Crystal record: SrPdIrGe2 (I-4m2)

The starting structure is a calculated one from the Open Quantum Materials Database.

How was it computed?
Our DFT code relaxed the cell in PBEsol, with our DFT code's soft PAW datasets, plane waves to 420 eV, Gaussian smearing of 0.1 eV. A copy was also relaxed with the hybrid HSE06 (our DFT code).

Computing times, on virtual CPUs of a shared Intel Xeon server
Method | k-points | One run
PBEsol (our DFT code) | 9×9×9 | 2.1 min on 1 CPU
r2SCAN (our DFT code) | 9×9×9 | 3.4 min on 1 CPU
r2SCAN-L (VASP) | 9×9×9 | not given
HSE06 (our DFT code) | 7×7×7 | 2.4 min on 4 CPUs
HSEsol+SOC (our DFT code) | 7×7×7 | 5.8 min on 16 CPUs
PBEsol+DMFT (w2dynamics) | 10×10×10 | not given
One run is the wall time to compute the 5-atom cell from scratch, at fixed geometry with those k-points, plus any analysis of its bands, orbitals and charges, which differs between methods. DMFT's k-points and times are for primitive cells, which can have fewer atoms, and one run covers its bands and all the iterations of its loop.

The plasma energy is the unscreened one, from the bands' slopes on the Fermi surface, which was sampled on a fine grid of its own, and not on the k-mesh. It is not the plasmon's energy, which is shifted by transitions between bands. Among metals that have been measured, Drude fits to optical data mostly come within 10% of such values for simple and noble metals. They are up to about 40% lower for transition metals and their compounds, and lower still for strongly correlated ones. The mean over directions is a root mean square. Spin-orbit coupling can matter with Ir: in tests on metals with 5d elements, it lowered the plasma energy by 5% typically and 17% at most. The resistivity is only the part that phonons cause in a perfect, ordered crystal, by the Boltzmann equation with harmonic phonons and no thermal expansion. In tests, half of 74 compounds measured 1.1 to 2 times r2SCAN's value, or 1.2 to 2.1 times PBEsol's, in part from their defects. A quarter measured more, carbides often several times as much, and a few about a third less than was computed. Spin-orbit coupling is left out, and can matter with Ir: in tests with Ta, W, Re, Ir and Pt, leaving it out put the resistivity 4 to 36% low. The mean over directions is the inverse of the mean conductivity, and is near a polycrystal's value. HSE06 tends to make a metal's bands too wide and its moments too large, so a GGA is often nearer to measurement.

Where are the atoms?
{"space_group": "I-4m2 (No. 119)", "abc_angstrom": [4.197, 4.197, 10.745], "angles": [90, 90, 90], "sites": [["Ge", "4e", 0, 0, 0.3734], ["Sr", "2a", 0, 0, 0], ["Pd", "2d", 0.5, 0, 0.25], ["Ir", "2c", 0, 0.5, 0.25]]}

What does the calculation predict?
Property | PBEsol | HSE06
Formation energy (eV/atom) | −0.657 | −0.710
Volume per atom (Å³) | 18.93 | 19.31
Resistivity from phonons at 300 K (mean over directions), in μΩ cm | 32.3 | n/a
Drude plasma energy (mean over directions), in eV | 4.15 | n/a

It has no band gap in PBEsol. It has none in HSE06 or HSEsol+SOC either. Dynamical mean-field theory (PBEsol+DMFT in w2dynamics; U = 5.1 eV and J = 0.7 eV on Pd d) describes the paramagnet at 600 K. Such results depend on U and J. The paramagnet is a Fermi liquid. It has a mass enhancement of 1.0 and no large unscreened d moment.

What is known of its stability?
At 0 K, PBEsol finds no imaginary vibration in a supercell of 135 atoms.